Relaxed structures: HfZrO4

In HfZrO4, every Hf atom was replaced by Ti or Ge. Each began in the structure of HfZrO4, and the atoms and the lattice relaxed within its symmetry.

HfZrO4 (R-3m), unstable to distortion according to a learned potential, relaxed in r2SCAN (VASP):
{"group": "R-3m", "cell": {"a": 3.58, "c": 35.077}, "sites": [["Hf", "6c", 0, 0, 0.1256], ["O", "6c", 0, 0, 0.0636], ["O", "6c", 0, 0, 0.1873], ["O", "6c", 0, 0, 0.3123], ["O", "6c", 0, 0, 0.4385], ["Zr", "6c", 0, 0, 0.3756]]}

HfZrO4 (R-3m), unstable to distortion according to a learned potential, relaxed in rSCAN (VASP):
{"group": "R-3m", "cell": {"a": 3.575, "c": 35.036}, "sites": [["Hf", "6c", 0, 0, 0.1256], ["O", "6c", 0, 0, 0.0635], ["O", "6c", 0, 0, 0.1873], ["O", "6c", 0, 0, 0.3123], ["O", "6c", 0, 0, 0.4385], ["Zr", "6c", 0, 0, 0.3756]]}

TiZrO4 (R-3m), unstable to distortion according to a learned potential, relaxed in r2SCAN (VASP):
{"group": "R-3m", "cell": {"a": 3.532, "c": 33.779}, "sites": [["O", "6c", 0, 0, 0.0674], ["O", "6c", 0, 0, 0.1866], ["O", "6c", 0, 0, 0.3112], ["O", "6c", 0, 0, 0.4433], ["Ti", "6c", 0, 0, 0.1284], ["Zr", "6c", 0, 0, 0.3782]]}

TiZrO4 (R-3m), unstable to distortion according to a learned potential, relaxed in PBEsol (VASP):
{"group": "R-3m", "cell": {"a": 3.519, "c": 33.562}, "sites": [["O", "6c", 0, 0, 0.0674], ["O", "6c", 0, 0, 0.1867], ["O", "6c", 0, 0, 0.3112], ["O", "6c", 0, 0, 0.4435], ["Ti", "6c", 0, 0, 0.1285], ["Zr", "6c", 0, 0, 0.3782]]}

TiZrO4 (R-3m), unstable to distortion according to a learned potential, relaxed in rSCAN (VASP):
{"group": "R-3m", "cell": {"a": 3.525, "c": 33.758}, "sites": [["O", "6c", 0, 0, 0.0674], ["O", "6c", 0, 0, 0.1866], ["O", "6c", 0, 0, 0.3112], ["O", "6c", 0, 0, 0.4433], ["Ti", "6c", 0, 0, 0.1284], ["Zr", "6c", 0, 0, 0.3782]]}

GeZrO4 (R-3m), unstable to distortion according to a learned potential, relaxed in r2SCAN (VASP):
{"group": "R-3m", "cell": {"a": 3.57, "c": 32.808}, "sites": [["Ge", "6c", 0, 0, 0.1293], ["O", "6c", 0, 0, 0.0702], ["O", "6c", 0, 0, 0.1864], ["O", "6c", 0, 0, 0.3098], ["O", "6c", 0, 0, 0.4446], ["Zr", "6c", 0, 0, 0.3797]]}

GeZrO4 (R-3m), unstable to distortion according to a learned potential, relaxed in PBEsol (VASP):
{"group": "R-3m", "cell": {"a": 3.547, "c": 33.087}, "sites": [["Ge", "6c", 0, 0, 0.129], ["O", "6c", 0, 0, 0.0694], ["O", "6c", 0, 0, 0.1865], ["O", "6c", 0, 0, 0.3103], ["O", "6c", 0, 0, 0.4438], ["Zr", "6c", 0, 0, 0.379]]}

GeZrO4 (R-3m), unstable to distortion according to a learned potential, relaxed in rSCAN (VASP):
{"group": "R-3m", "cell": {"a": 3.557, "c": 32.894}, "sites": [["Ge", "6c", 0, 0, 0.1293], ["O", "6c", 0, 0, 0.0701], ["O", "6c", 0, 0, 0.1864], ["O", "6c", 0, 0, 0.3099], ["O", "6c", 0, 0, 0.4444], ["Zr", "6c", 0, 0, 0.3796]]}

GeZrO4 (R-3m), held on the lattice of HfZrO4, relaxed in r2SCAN (VASP):
{"group": "R-3m", "cell": {"a": 3.58, "c": 35.077}, "sites": [["Ge", "6c", 0, 0, 0.1299], ["O", "6c", 0, 0, 0.0717], ["O", "6c", 0, 0, 0.1852], ["O", "6c", 0, 0, 0.308], ["O", "6c", 0, 0, 0.4442], ["Zr", "6c", 0, 0, 0.3815]]}

GeZrO4 (R-3m), held on the lattice of HfZrO4, relaxed in PBEsol (VASP):
{"group": "R-3m", "cell": {"a": 3.566, "c": 34.948}, "sites": [["Ge", "6c", 0, 0, 0.1292], ["O", "6c", 0, 0, 0.069], ["O", "6c", 0, 0, 0.1856], ["O", "6c", 0, 0, 0.3103], ["O", "6c", 0, 0, 0.4429], ["Zr", "6c", 0, 0, 0.3791]]}

GeZrO4 (R-3m), held on the lattice of HfZrO4, relaxed in rSCAN (VASP):
{"group": "R-3m", "cell": {"a": 3.575, "c": 35.036}, "sites": [["Ge", "6c", 0, 0, 0.1299], ["O", "6c", 0, 0, 0.0718], ["O", "6c", 0, 0, 0.1852], ["O", "6c", 0, 0, 0.3079], ["O", "6c", 0, 0, 0.4443], ["Zr", "6c", 0, 0, 0.3816]]}
